Tetragonal LuZnGa2 from first principles

LuZnGa2 was built from YZnGa2 (P4/mmm) by replacing Y by Lu.

Method
We optimised the atoms and lattice with plane-wave r2SCAN in our DFT code, keeping the symmetry. For comparison we relaxed it with the hybrid HSE06 (our DFT code).

Computing times, on virtual CPUs of a shared Intel Xeon server
Method | k-points | One run
r2SCAN (our DFT code) | 9×9×9 | 59 s on 1 CPU
r2SCAN (VASP) | 9×9×9 | not given
r2SCAN+SOC (our DFT code) | 9×9×9 | 11 min on 4 CPUs
mBEEF (VASP) | 9×9×9 | not given
HSE06 (our DFT code) | 7×7×7 | 85 s on 2 CPUs
One run is the wall time to compute the 4-atom cell from scratch, at fixed geometry with those k-points, plus any analysis of its bands, orbitals and charges, which differs between methods.

The plasma energy is the unscreened one, from the bands' slopes on the Fermi surface, which was sampled on a fine grid of its own, and not on the k-mesh. It is not the plasmon's energy, which is shifted by transitions between bands. Among metals that have been measured, Drude fits to optical data mostly come within 10% of such values for simple and noble metals. They are up to about 40% lower for transition metals and their compounds, and lower still for strongly correlated ones. The mean over directions is a root mean square. The product ρλ of resistivity and mean free path follows from the Fermi surface alone, which was sampled on a fine grid of its own, and not on the k-mesh. It assumes one mean free path λ for all electrons, and gives neither ρ nor λ by itself. The smaller it is, the less resistivity a thin film's or wire's surfaces add. As a guide to real films it is rough: among metals that have been measured, fits to resistivity against thickness match it for some, and are larger for most, at times tenfold. The mean over directions is a harmonic one. HSE06 tends to make a metal's bands too wide and its moments too large, so a GGA is often nearer to measurement.

Properties
Property | Method and value
Formation energy (eV/atom) | r2SCAN gives −0.477, HSE06 gives −0.471
Volume per atom (Å³) | r2SCAN gives 17.61, HSE06 gives 18.19
Drude plasma energy (mean over directions), in eV | r2SCAN gives 6.18
Resistivity times mean free path, ρλ (mean over directions), in 10⁻¹⁶ Ω m² | r2SCAN gives 13.6

It has no band gap in r2SCAN, and the states at the Fermi level are mainly Lu d and Ga p. It has none in HSE06 either.

Stability
At 0 K, PBEsol in our DFT code finds no imaginary vibration in a supercell of 108 atoms, though the machine-learned potential SevenNet-0 finds it unstable, with imaginary vibration in a supercell of 32 atoms (down to 27i cm⁻¹).

Structure
The crystal is tetragonal (P4/mmm). Its primitive cell in extended XYZ format, in Å:
4
Lattice="4.1505 0 0 0 4.1505 0 0 0 4.0884" pbc="T T T"
Zn 2.075 2.075 0
Ga 0 2.075 2.044
Ga 2.075 0 2.044
Lu 0 0 0